Relaxed structures: YScAlN3

One point defect at a time was put into YScAlN3: N vacancy (next to 3 Sc and 3 Y); Al vacancy; Y-on-Sc antisite. The perfect cell has 24 atoms. Its lattice was held, and the atoms relaxed.

A neutral Al vacancy in YScAlN3 (P3m1), 24-atom cell, spin-polarized, relaxed in PBE (Quantum ESPRESSO):
{"group": "P3m1", "cell": {"a": 6.418, "c": 7.776}, "sites": [["Al", "3d", 0.0016, 0.5008, 0.0073], ["N", "1a", 0, 0, 0.4844], ["N", "1b", "1/3", "2/3", 0.1553], ["N", "1c", "2/3", "1/3", 0.8622], ["N", "3d", 0.1808, 0.3615, 0.8583], ["N", "3d", 0.3562, 0.1781, 0.1586], ["N", "3d", 0.5019, 0.0038, 0.4865], ["Sc", "1c", "2/3", "1/3", 0.3273], ["Sc", "3d", 0.1617, 0.3234, 0.3066], ["Y", "1b", "1/3", "2/3", 0.6549], ["Y", "3d", 0.3286, 0.1643, 0.6861]]}

A neutral Y-on-Sc antisite in YScAlN3 (P3m1), 24-atom cell, relaxed in PBE (Quantum ESPRESSO):
{"group": "P3m1", "cell": {"a": 6.418, "c": 7.776}, "sites": [["Al", "1b", "1/3", "2/3", 0.011], ["Al", "3d", 0.3418, 0.1709, 0.0023], ["N", "1a", 0, 0, 0.8654], ["N", "1b", "1/3", "2/3", 0.4878], ["N", "1c", "2/3", "1/3", 0.1515], ["N", "3d", 0.1735, 0.347, 0.1485], ["N", "3d", 0.3395, 0.1697, 0.49], ["N", "3d", 0.5013, 0.0026, 0.8627], ["Sc", "3d", 0.0005, 0.5002, 0.3192], ["Y", "1a", 0, 0, 0.3109], ["Y", "1c", "2/3", "1/3", 0.6733], ["Y", "3d", 0.1671, 0.3342, 0.6774]]}
